Hg4TeSe3 (Pm)

Hg4TeSe3 was modelled from HgSe (Pnma) by replacing 25% of the Se by Te in an ordered pattern.

Method
The DFT code relaxed the cell in r2SCAN+D3(BJ), with the DFT code's soft PAW datasets, plane waves to 500 eV, Gaussian smearing of 0.02 eV. A copy was also relaxed with the hybrid HSE06+D3(BJ) and rVV10.

Computing times, on virtual CPUs of a shared AMD EPYC server
Method | k-points | One run
r2SCAN+D3(BJ) | 3×6×4 | 77 s on 1 CPU
rVV10 | 3×6×4 | 54 s on 1 CPU
HSE12s+SOC | 2×3×2 | 5.7 min on 2 CPUs
HSE06+D3(BJ) | 2×4×3 | 2 min on 1 CPU
One run is the wall time to compute the 8-atom cell from scratch, at fixed geometry with those k-points, plus any analysis of its bands, orbitals and charges, which differs between methods. Semilocal runs correct the energies, forces and stresses of HSE06+D3(BJ) for a coarse k-mesh, and a single run's time leaves them out.

Spin-orbit coupling is left out of the properties listed below, though the crystal holds Hg and Te. HSE06+D3(BJ): In tests on layered crystals, this functional made a layer's own lattice about 1% too small, and put the layers about 3% too close. The HSE06+D3(BJ) k-mesh is coarse, which can put its gap about 0.05 eV off.

Structure
data_Hg4TeSe3
_symmetry_space_group_name_H-M 'Pm'
_symmetry_Int_Tables_number 6
_cell_length_a 6.281
_cell_length_b 4.264
_cell_length_c 8.692
_cell_angle_alpha 90
_cell_angle_beta 90.27
_cell_angle_gamma 90
loop_
_atom_site_label
_atom_site_fract_x
_atom_site_fract_y
_atom_site_fract_z
Te1 0.2294 0 0.4175
Se1 0.7596 0.5 0.6013
Se2 0.7339 0.5 0.0782
Se3 0.2617 0 0.9112
Hg1 0.9235 0 0.1944
Hg2 0.0742 0.5 0.7945
Hg3 0.4422 0.5 0.2841
Hg4 0.5753 0 0.7187

Stability
At 0 K, r2SCAN+D3(BJ) finds no imaginary vibration at the zone centre. Its r2SCAN+D3(BJ) energy of mixing from HgSe and HgTe in the Pnma structure is +7 meV/atom.

Properties
Property | r2SCAN+D3(BJ) | HSE06+D3(BJ) | rVV10
Band gap (eV) | 0.31 | 0.70 | 0.00
Formation energy (eV/atom) | −0.190 | −0.215 | −0.075
Volume per atom (Å³) | 29.10 | 27.60 | 30.28
Bulk modulus (GPa) | n/a | n/a | 24
Harmonic-mean electron mass (m_e) | 0.112 | 0.140 | n/a
Shear modulus (GPa) | n/a | n/a | 7

In r2SCAN+D3(BJ) the gap is direct; the valence edge is mainly Te p and Se p; the conduction edge is mainly Se p and Hg s.